Relaxed structures: BaNiGa2

Films of BaNiGa2 with (11-20) faces were cut to different thicknesses. Each has the bulk's composition, and bare surfaces. Indices refer to the conventional cell of the ordered crystal (R-3m). The in-plane lattice was held at the bulk's, and all atoms relaxed.

BaNiGa2 (R-3m), relaxed in r2SCAN:
{"group": "R-3m", "cell": {"a": 4.171, "c": 18.032}, "sites": [["Ba", "3a", 0, 0, 0], ["Ga", "6c", 0, 0, 0.1961], ["Ni", "3b", 0, 0, 0.5]]}

BaNiGa2 (R-3m), relaxed in PBEsol:
{"group": "R-3m", "cell": {"a": 4.141, "c": 17.726}, "sites": [["Ba", "3a", 0, 0, 0], ["Ga", "6c", 0, 0, 0.1972], ["Ni", "3b", 0, 0, 0.5]]}

BaNiGa2 (R-3m), relaxed in r2SCAN+SOC:
{"group": "R-3m", "cell": {"a": 4.171, "c": 18.026}, "sites": [["Ba", "3a", 0, 0, 0], ["Ga", "6c", 0, 0, 0.1961], ["Ni", "3b", 0, 0, 0.5]]}

The (11-20) surface of BaNiGa2 (R-3m), 4.1 Å film, relaxed in r2SCAN:
8
Lattice="6.4748 0.023 0 -2.7106 6.6964 0 0 0 15.0706" pbc="T T F"
Ba -1.355 3.348 6.194
Ga 1.958 2.03 6.441
Ga 1.806 4.689 6.441
Ni 3.237 0.012 6.652
Ni 1.882 3.36 8.418
Ga 3.162 1.341 8.63
Ga 0.603 5.378 8.63
Ba 0 0 8.877

The (11-20) surface of BaNiGa2 (R-3m), 4.1 Å film, relaxed in PBEsol:
8
Lattice="6.374 0.0008 0 -2.6911 6.6484 0 0 0 15.0706" pbc="T T F"
Ba -1.346 3.324 6.263
Ga 1.893 1.985 6.42
Ga 1.79 4.665 6.42
Ni 3.187 0 6.679
Ni 1.841 3.325 8.392
Ga 3.136 1.34 8.65
Ga 0.547 5.309 8.65
Ba 0 0 8.808

The (11-20) surface of BaNiGa2 (R-3m), 4.1 Å film, relaxed in r2SCAN+SOC:
8
Lattice="6.4727 0.022 0 -2.7108 6.6969 0 0 0 15.0706" pbc="T T F"
Ba -1.355 3.348 6.196
Ga 1.957 2.03 6.44
Ga 1.805 4.688 6.44
Ni 3.236 0.011 6.652
Ni 1.881 3.359 8.418
Ga 3.16 1.34 8.631
Ga 0.602 5.379 8.631
Ba 0 0 8.874

The (11-20) surface of BaNiGa2 (R-3m), 8.3 Å film, relaxed in r2SCAN:
16
Lattice="6.4748 0.023 0 -2.7106 6.6964 0 0 0 19.2118" pbc="T T F"
Ba -1.355 3.348 6.084
Ga 1.995 2.079 6.494
Ga 1.769 4.64 6.494
Ni 3.237 0.012 6.671
Ba 0 0 8.368
Ga 3.365 1.407 8.593
Ni 1.882 3.36 8.643
Ga 0.399 5.313 8.593
Ni 3.237 0.012 10.568
Ga 1.754 1.964 10.619
Ga 2.01 4.755 10.619
Ba -1.355 3.348 10.843
Ni 1.882 3.36 12.54
Ga 3.124 1.292 12.718
Ga 0.64 5.427 12.718
Ba 0 0 13.127

The (11-20) surface of BaNiGa2 (R-3m), 8.3 Å film, relaxed in PBEsol:
16
Lattice="6.374 0.0008 0 -2.6911 6.6484 0 0 0 19.2118" pbc="T T F"
Ba -1.346 3.324 6.179
Ga 1.944 2.043 6.501
Ga 1.738 4.606 6.501
Ni 3.187 0 6.693
Ba 0 0 8.383
Ga 3.34 1.398 8.608
Ni 1.841 3.325 8.64
Ga 0.342 5.251 8.608
Ni 3.187 0 10.572
Ga 1.688 1.927 10.604
Ga 1.995 4.722 10.604
Ba -1.346 3.324 10.829
Ni 1.841 3.325 12.519
Ga 3.084 1.282 12.711
Ga 0.599 5.368 12.711
Ba 0 0 13.033

The (11-20) surface of BaNiGa2 (R-3m), 8.3 Å film, relaxed in r2SCAN+SOC:
16
Lattice="6.4727 0.022 0 -2.7108 6.6969 0 0 0 19.2118" pbc="T T F"
Ba -1.355 3.348 6.084
Ga 1.994 2.079 6.493
Ga 1.768 4.64 6.493
Ni 3.236 0.011 6.671
Ba 0 0 8.368
Ga 3.364 1.406 8.593
Ni 1.881 3.359 8.644
Ga 0.398 5.312 8.593
Ni 3.236 0.011 10.568
Ga 1.753 1.964 10.619
Ga 2.009 4.755 10.619
Ba -1.355 3.348 10.844
Ni 1.881 3.359 12.541
Ga 3.124 1.291 12.718
Ga 0.638 5.427 12.718
Ba 0 0 13.128

The (11-20) surface of BaNiGa2 (R-3m), 10.4 Å film, relaxed in r2SCAN:
20
Lattice="6.4748 0.023 0 -2.7106 6.6964 0 0 0 21.2824" pbc="T T F"
Ba -1.355 3.348 5.97
Ga 2.016 2.073 6.46
Ga 1.748 4.647 6.46
Ni 3.237 0.012 6.653
Ba 0 0 8.351
Ga 3.314 1.367 8.596
Ni 1.882 3.36 8.59
Ga 0.45 5.352 8.596
Ni 3.237 0.012 10.641
Ga 1.813 2.029 10.641
Ba -1.355 3.348 10.641
Ga 1.951 4.691 10.641
Ga 3.314 1.367 12.687
Ni 1.882 3.36 12.693
Ga 0.45 5.352 12.687
Ba 0 0 12.931
Ni 3.237 0.012 14.629
Ga 2.016 2.073 14.822
Ga 1.748 4.647 14.822
Ba -1.355 3.348 15.312

The (11-20) surface of BaNiGa2 (R-3m), 10.4 Å film, relaxed in PBEsol:
20
Lattice="6.374 0.0008 0 -2.6911 6.6484 0 0 0 21.2824" pbc="T T F"
Ba -1.346 3.324 6.109
Ga 1.954 2.038 6.477
Ga 1.729 4.612 6.477
Ni 3.187 0 6.679
Ba 0 0 8.396
Ga 3.296 1.363 8.613
Ni 1.841 3.325 8.603
Ga 0.387 5.286 8.613
Ni 3.187 0 10.641
Ga 1.754 1.989 10.641
Ba -1.346 3.324 10.641
Ga 1.929 4.66 10.641
Ga 3.296 1.363 12.669
Ni 1.841 3.325 12.679
Ga 0.387 5.286 12.669
Ba 0 0 12.886
Ni 3.187 0 14.603
Ga 1.954 2.038 14.806
Ga 1.729 4.612 14.806
Ba -1.346 3.324 15.173

The (11-20) surface of BaNiGa2 (R-3m), 10.4 Å film, relaxed in r2SCAN+SOC:
20
Lattice="6.4727 0.022 0 -2.7108 6.6969 0 0 0 21.2824" pbc="T T F"
Ba -1.355 3.348 5.969
Ga 2.015 2.072 6.46
Ga 1.747 4.646 6.46
Ni 3.236 0.011 6.653
Ba 0 0 8.351
Ga 3.313 1.367 8.596
Ni 1.881 3.359 8.59
Ga 0.449 5.352 8.596
Ni 3.236 0.011 10.641
Ga 1.812 2.028 10.641
Ba -1.355 3.348 10.641
Ga 1.95 4.69 10.641
Ga 3.313 1.367 12.687
Ni 1.881 3.359 12.693
Ga 0.449 5.352 12.687
Ba 0 0 12.932
Ni 3.236 0.011 14.629
Ga 2.015 2.072 14.822
Ga 1.747 4.646 14.822
Ba -1.355 3.348 15.313
